Relaxed structures: In2GaBN4

In In2GaBN4, every N atom was replaced by P or As. Each began in the structure of In2GaBN4, and the atoms and the lattice relaxed within its symmetry.

In2GaBN4 (Pm), unstable to distortion according to a learned potential, relaxed in LAK (VASP):
{"group": "Pm", "cell": {"a": 5.153, "b": 3.283, "c": 5.755, "beta": 91.36}, "sites": [["B", "1b", 0.5157, 0.5, 0.143], ["Ga", "1a", 0.9871, 0, 0.325], ["In", "1a", 0.4932, 0, 0.6498], ["In", "1b", 0.0041, 0.5, 0.8655], ["N", "1a", 0.3753, 0, 0.2802], ["N", "1a", 0.9134, 0, 0.6485], ["N", "1b", 0.4193, 0.5, 0.8939], ["N", "1b", 0.812, 0.5, 0.1941]]}

In2GaBP4 (Pm), relaxed in PBEsol (VASP):
{"group": "Pm", "cell": {"a": 6.255, "b": 3.776, "c": 6.77, "beta": 90.12}, "sites": [["B", "1b", 0.5032, 0.5, 0.1684], ["Ga", "1a", 0.0004, 0, 0.3115], ["In", "1a", 0.5019, 0, 0.6641], ["In", "1b", 0.0036, 0.5, 0.8505], ["P", "1a", 0.3863, 0, 0.2936], ["P", "1a", 0.9006, 0, 0.6388], ["P", "1b", 0.3995, 0.5, 0.8933], ["P", "1b", 0.8244, 0.5, 0.1798]]}

In2GaBP4 (Pm), relaxed in LAK (VASP):
{"group": "Pm", "cell": {"a": 6.359, "b": 3.857, "c": 6.879, "beta": 90.27}, "sites": [["B", "1b", 0.5046, 0.5, 0.164], ["Ga", "1a", 0.9972, 0, 0.3154], ["In", "1a", 0.5036, 0, 0.6642], ["In", "1b", 0.0043, 0.5, 0.8505], ["P", "1a", 0.3847, 0, 0.2942], ["P", "1a", 0.9004, 0, 0.642], ["P", "1b", 0.3999, 0.5, 0.8905], ["P", "1b", 0.8254, 0.5, 0.1792]]}
